Relaxed structures: Pd2Au5Ag2

Films of Pd2Au5Ag2 were cut with (001) or (100) faces. Each has the bulk's composition, and bare surfaces. Indices refer to the conventional cell of the ordered crystal (C2/m). The in-plane lattice was held at the bulk's, and all atoms relaxed.

The (001) surface of Pd2Au5Ag2 (C2/m), 8.1 Å film, relaxed in r2SCAN:
9
Lattice="4.9629 -0.0081 0 -1.6905 3.7393 0 0 0 20.1379" pbc="T T F"
Au -0.824 1.879 6.631
Ag 1.665 3.004 7.288
Au 0.869 0.393 8.265
Pd 3.293 1.489 9.197
Au 0.832 2.628 10.069
Pd 0.061 0.028 10.941
Au 2.485 1.123 11.873
Ag -0.002 2.251 12.85
Au 2.487 3.376 13.507

The (001) surface of Pd2Au5Ag2 (C2/m), 8.1 Å film, relaxed in PBEsol:
9
Lattice="4.9178 0 0 -1.6691 3.692 0 0 0 20.1379" pbc="T T F"
Au -0.806 1.859 6.659
Ag 1.661 2.974 7.323
Au 0.869 0.393 8.279
Pd 3.276 1.481 9.206
Au 0.828 2.598 10.069
Pd 0.05 0.022 10.931
Au 2.456 1.11 11.859
Ag -0.004 2.221 12.815
Au 2.462 3.336 13.479

The (100) surface of Pd2Au5Ag2 (C2/m), 8.5 Å film, relaxed in r2SCAN:
18
Lattice="4.1037 0 0 0 8.5827 0 0 0 20.1235" pbc="T T F"
Au 0 2.843 6.523
Au 0 5.728 6.558
Pd 0 8.56 6.637
Ag 2.052 1.424 7.827
Ag 2.052 4.302 7.848
Au 2.052 7.145 7.904
Au 0 2.895 9.374
Pd 0 5.752 9.354
Au 0 8.562 9.382
Au 2.052 1.447 10.749
Au 2.052 4.362 10.742
Pd 2.052 7.172 10.769
Au 0 5.78 12.22
Ag 0 0.04 12.276
Ag 0 2.918 12.297
Pd 2.052 4.364 13.487
Au 2.052 1.499 13.601
Au 2.052 7.196 13.565

The (100) surface of Pd2Au5Ag2 (C2/m), 8.5 Å film, relaxed in PBEsol:
18
Lattice="4.0517 0 0 0 8.5039 0 0 0 20.1235" pbc="T T F"
Au 0 2.825 6.556
Au 0 5.681 6.591
Pd 0 8.491 6.66
Ag 2.026 1.418 7.858
Ag 2.026 4.265 7.873
Au 2.026 7.085 7.922
Au 0 2.869 9.374
Pd 0 5.703 9.363
Au 0 8.489 9.384
Au 2.026 1.433 10.749
Au 2.026 4.317 10.74
Pd 2.026 7.103 10.76
Au 0 5.721 12.201
Ag 0 0.036 12.25
Ag 0 2.883 12.266
Pd 2.026 4.314 13.463
Au 2.026 7.125 13.532
Au 2.026 1.476 13.568
